Ce4B3C5 (Pmm2)

This crystal was derived from U4B3C5 (Pmm2) by replacing U by Ce.

Our DFT code relaxed the cell in r2SCAN, with our DFT code's soft PAW datasets, plane waves to 500 eV, Gaussian smearing of 0.1 eV. That geometry also served for the hybrid HSE06 (our DFT code). A copy was also relaxed with PBEsol (our DFT code) and the machine-learned potential SevenNet-0.

Computing times, on virtual CPUs of a shared Intel Xeon server
Method | k-points | One run
r2SCAN (our DFT code) | 9×8×3 | 1.7 min on 4 CPUs
r2SCAN (VASP) | 9×8×3 | not given
PBEsol (our DFT code) | 9×8×3 | 2.7 min on 1 CPU
MS-B86bl (VASP) | 9×8×3 | not given
SCAN (VASP) | 9×8×3 | not given
HSE06 (our DFT code) | 9×8×3 | 3.4 min on 16 CPUs
SevenNet-0 | n/a | under 1 s on 1 CPU
One run is the wall time to compute the 12-atom cell from scratch, at fixed geometry with those k-points, plus any analysis of its bands, orbitals and charges, which differs between methods.

A machine-learned potential finds that this structure, once disturbed, distorts and gains at least 24 meV per atom. The formation energy's elemental references include diamond-cubic C. HSE06 tends to make a metal's bands too wide and its moments too large, so a GGA is often nearer to measurement. The density of states is a broadened average over interpolated bands, and can be 20% or more from the value at the Fermi level itself.

The crystal is orthorhombic (Pmm2). Its primitive cell in POSCAR format:
Ce4B3C5
1.0
3.38 0 0
0 3.8271 0
0 0 12.3178
B C Ce
3 5 4
Direct
0 0.5 0.963
0.5 0.5 0.038
0.5 0 0.533
0 0 0.3452
0 0.5 0.8385
0.5 0.5 0.1625
0.5 0 0.6563
0 0 0.4616
0 0 0.1455
0 0.5 0.6384
0.5 0.5 0.3617
0.5 0 0.8565

Method | Formation energy (eV/atom) | Volume per atom (Å³) | Bulk modulus (GPa) | Density of states within 0.4 eV of E_F (states/eV per atom)
r2SCAN | −0.452 | 13.28 | n/a | 0.66
HSE06 | n/a | n/a | n/a | 0.33
PBEsol | −0.323 | 12.81 | n/a | 0.76
SevenNet-0 | −0.423 | 13.11 | 130 | n/a

It has no band gap in r2SCAN. It has none in HSE06 either.

At 0 K, SevenNet-0 finds no imaginary vibration in a supercell of 48 atoms.